Relaxed structures: Zr3MoC2N2

Films of Zr3MoC2N2 with (010) faces were cut to different thicknesses. Each has the bulk's composition, and bare surfaces. Indices refer to the conventional cell of the ordered crystal (Cm). On the hexagonal axes of the simpler crystal in which Zr and Mo aren't told apart, (010) is of the type {11-20}. The in-plane lattice was held at the bulk's, and all atoms relaxed.

Zr3MoC2N2 (Cm), relaxed in PBEsol:
{"group": "Cm", "cell": {"a": 10.647, "b": 3.21, "c": 5.542, "beta": 99.83}, "sites": [["C", "2a", 0.1268, 0.5, 0.8811], ["C", "2a", 0.1307, 0, 0.3692], ["Mo", "2a", 0.2368, 0.5, 0.2444], ["N", "2a", 0.3731, 0, 0.1275], ["N", "2a", 0.3742, 0.5, 0.6213], ["Zr", "2a", 0.0021, 0, 0.0043], ["Zr", "2a", 0.003, 0.5, 0.4992], ["Zr", "2a", 0.2531, 0, 0.7531]]}

The (010) surface of Zr3MoC2N2 (Cm), 4.8 Å film, relaxed in r2SCAN:
24
Lattice="5.5881 0.002 0 -1.8294 10.5812 0 0 0 16.2105" pbc="T T F"
C -1.179 9.091 6.4
C 2.862 3.853 6.542
Zr 2.982 0.144 6.56
N 4.681 1.303 6.592
Zr 0.893 2.581 6.61
Zr -0.875 5.326 6.576
N 0.874 6.584 6.622
Mo 2.914 8.037 6.812
Zr 0.07 0.01 8.105
N 1.906 1.37 8.105
Mo 3.613 2.824 8.105
C -0.048 3.928 8.105
Zr 1.867 5.346 8.105
N 3.787 6.56 8.105
Zr 0.061 7.919 8.105
C 1.907 9.329 8.105
Mo 2.914 8.037 9.399
Zr 2.982 0.144 9.65
N 4.681 1.303 9.618
Zr 0.893 2.581 9.601
Zr -0.875 5.326 9.634
N 0.874 6.584 9.588
C 2.862 3.853 9.668
C -1.179 9.091 9.81

The (010) surface of Zr3MoC2N2 (Cm), 4.8 Å film, relaxed in PBEsol:
24
Lattice="5.5419 0.0002 0 -1.8177 10.4903 0 0 0 16.2105" pbc="T T F"
C -1.19 9.001 6.406
C 2.856 3.832 6.548
Zr 2.93 0.138 6.58
N 4.633 1.296 6.603
Zr 0.889 2.557 6.619
Zr -0.85 5.295 6.592
N 0.925 6.575 6.603
Mo 2.837 7.914 6.819
N 1.885 1.357 8.105
Mo 3.606 2.781 8.105
C -0.036 3.899 8.105
Zr 1.868 5.283 8.105
N 3.749 6.522 8.105
Zr 0.039 7.867 8.105
C 1.878 9.231 8.105
Zr -1.762 10.486 8.105
Mo 2.837 7.914 9.391
Zr 2.93 0.138 9.63
N 4.633 1.296 9.607
Zr 0.889 2.557 9.591
Zr -0.85 5.295 9.619
N 0.925 6.575 9.608
C 2.856 3.832 9.663
C -1.19 9.001 9.805

The (010) surface of Zr3MoC2N2 (Cm), 6.4 Å film, relaxed in r2SCAN:
32
Lattice="5.5881 0.002 0 -1.8294 10.5812 0 0 0 17.8157" pbc="T T F"
C 2.91 3.888 6.493
Zr -0.838 5.362 6.488
C -1.216 9.095 6.526
Zr 2.914 0.118 6.635
Zr 0.863 2.54 6.575
N 0.989 6.676 6.613
N 4.651 1.319 6.659
Mo 2.858 7.993 6.96
Mo 3.724 2.806 7.939
C -0.014 3.944 7.92
Zr 1.895 5.254 7.943
N 1.851 1.362 8.013
N 3.83 6.503 7.97
Zr 0.037 7.936 8.04
C 1.864 9.319 8.133
Zr 3.753 10.552 8.163
C 2.779 4.028 9.683
Zr 4.668 5.261 9.653
N 4.745 1.212 9.846
Zr 0.952 2.646 9.776
N 0.936 6.653 9.803
Mo 2.809 8.097 9.877
C -0.929 9.234 9.896
Zr 0.98 10.544 9.873
Mo 3.772 2.702 10.856
N 1.904 1.385 11.202
Zr 1.999 5.408 11.181
N 3.736 6.609 11.157
Zr -0.052 7.831 11.24
Zr 0.076 0.072 11.328
C -0.301 3.804 11.29
C 1.996 9.179 11.323

The (010) surface of Zr3MoC2N2 (Cm), 6.4 Å film, relaxed in PBEsol:
32
Lattice="5.5419 0.0002 0 -1.8177 10.4903 0 0 0 17.8157" pbc="T T F"
C 2.883 3.856 6.508
Zr -0.833 5.318 6.521
C -1.198 9.018 6.528
N 4.605 1.316 6.645
Zr 0.863 2.534 6.587
N 1.012 6.638 6.601
Zr 2.873 0.096 6.65
Mo 2.809 7.892 6.959
N 1.852 1.349 8.022
Mo 3.692 2.761 7.956
C -0.02 3.906 7.953
Zr 1.876 5.211 7.975
N 3.781 6.467 8.001
Zr 0.026 7.869 8.065
C 1.855 9.222 8.139
Zr 3.718 10.471 8.154
C 2.763 3.977 9.676
Zr 4.627 5.226 9.662
N 4.689 1.222 9.815
Zr 0.935 2.624 9.751
N 0.943 6.595 9.794
Zr 0.968 10.456 9.841
Mo 2.783 8.006 9.86
C -0.929 9.152 9.863
Mo 3.718 2.647 10.856
N 1.92 1.393 11.214
Zr 1.964 5.342 11.166
N 3.696 6.561 11.17
Zr -0.046 7.779 11.229
Zr 0.076 0.073 11.295
C -0.289 3.772 11.287
C 1.974 9.101 11.307

The (010) surface of Zr3MoC2N2 (Cm), 8.0 Å film, relaxed in r2SCAN:
40
Lattice="5.5881 0.002 0 -1.8294 10.5812 0 0 0 19.4209" pbc="T T F"
C 2.883 3.883 6.546
Zr -0.824 5.369 6.53
C -1.194 9.076 6.45
Zr 2.933 0.087 6.571
N 4.652 1.33 6.573
Zr 0.822 2.557 6.568
N 0.931 6.584 6.64
Mo 2.902 7.989 6.869
Mo 3.652 2.792 7.853
N 1.877 1.348 8.004
C -0.032 3.936 8.001
Zr 1.889 5.318 8.036
N 3.84 6.516 8.025
Zr 0.005 0.001 8.092
Zr 0.042 7.929 8.056
C 1.897 9.301 8.088
Zr 2.796 0.048 9.71
N 4.696 1.266 9.71
Zr 0.969 2.636 9.71
C 2.833 3.913 9.71
Zr 4.647 5.204 9.71
N 0.967 6.631 9.71
Mo 2.815 8.217 9.71
C -0.908 9.263 9.71
Zr 0.005 0.001 11.329
C 1.897 9.301 11.332
N 1.877 1.348 11.417
C -0.032 3.936 11.42
Zr 1.889 5.318 11.385
N 3.84 6.516 11.396
Zr 0.042 7.929 11.365
Mo 3.652 2.792 11.568
Mo 2.902 7.989 12.552
N 4.652 1.33 12.848
N 0.931 6.584 12.781
Zr 2.933 0.087 12.85
Zr 0.822 2.557 12.853
C 2.883 3.883 12.874
Zr -0.824 5.369 12.891
C -1.194 9.076 12.971

The (010) surface of Zr3MoC2N2 (Cm), 8.0 Å film, relaxed in PBEsol:
40
Lattice="5.5419 0.0002 0 -1.8177 10.4903 0 0 0 19.4209" pbc="T T F"
C -1.187 8.996 6.466
Zr 2.887 0.074 6.606
N 4.607 1.321 6.586
Zr 0.831 2.547 6.595
C 2.857 3.86 6.559
Zr -0.818 5.322 6.563
N 0.96 6.563 6.624
Mo 2.84 7.885 6.89
Mo 3.633 2.753 7.883
N 1.867 1.34 8.026
C -0.036 3.905 8.025
Zr 0.006 0.006 8.091
Zr 1.871 5.259 8.053
N 3.789 6.484 8.052
Zr 0.036 7.861 8.066
C 1.886 9.206 8.112
Zr 2.772 0.049 9.71
N 4.644 1.267 9.71
Zr 0.95 2.607 9.71
C 2.827 3.86 9.71
Zr 4.614 5.182 9.71
N 0.967 6.575 9.71
Mo 2.803 8.107 9.71
C -0.918 9.171 9.71
Zr 0.006 0.006 11.33
C 1.886 9.206 11.309
N 1.867 1.34 11.395
C -0.036 3.905 11.396
Zr 1.871 5.259 11.368
N 3.789 6.484 11.369
Zr 0.036 7.861 11.355
Mo 3.633 2.753 11.538
Mo 2.84 7.885 12.531
Zr 2.887 0.074 12.815
N 4.607 1.321 12.835
Zr 0.831 2.547 12.826
N 0.96 6.563 12.797
C 2.857 3.86 12.862
Zr -0.818 5.322 12.858
C -1.187 8.996 12.955
